Computed properties of Mn3CoN (R3m)

Mn3CoN was derived from Fe3CoN (R3m; itself made from Fe4N by substitution) by replacing Fe by Mn.

Method
Structure relaxed by PBE in the program VASP. Relaxed separately: the machine-learned potential PET-OMat-S.

Computing times, on virtual CPUs of a shared server
Method | k-points | One run
PBE (VASP) | 10×10×10 | 4.7 min on 2 CPUs
PET-OMat-S | n/a | under 1 s on 1 CPU
One run is the wall time to compute the 5-atom cell from scratch, at fixed geometry with those k-points, plus any analysis of its bands, orbitals and charges, which differs between methods.

A machine-learned potential finds that this structure, once disturbed, distorts and gains at least 223 meV per atom. The density of states is a broadened average over interpolated bands, and can be 20% or more from the value at the Fermi level itself. The formation energy's elemental references include antiferromagnetic fcc Mn. Bulk Mn3CoN was computed with parallel spins. At its relaxed geometry under PBE, one antiparallel start ends about 175 meV per magnetic atom lower, so the moment, gap and stability given are not the ground state's.

Properties
Formation energy (eV/atom): PBE gives 0.216, PET-OMat-S gives 0.086
Spin moment per atom (μB): PBE gives 0.96
Volume per atom (Å³): PBE gives 10.89, PET-OMat-S gives 10.81
Density of states at E_F (states/eV per atom): PBE gives 1.38

It has no band gap in PBE, and the states at the Fermi level are mainly Mn d and Co d.

Stability
At 0 K, PET-OMat-S finds it unstable against strain. In PBE it is unstable against its elements.

Structure
The crystal is trigonal (R3m). Its primitive cell in JSON:
{"lattice_angstrom": [[2.6374, 1.5227, 2.2598], [-2.6374, 1.5227, 2.2598], [0.0, -3.0454, 2.2598]], "species": ["N", "Mn", "Mn", "Mn", "Co"], "fractional": [[0.9831, 0.9831, 0.9831], [0.2763, 0.2763, 0.7443], [0.7443, 0.2763, 0.2763], [0.2763, 0.7443, 0.2763], [0.7199, 0.7199, 0.7199]]}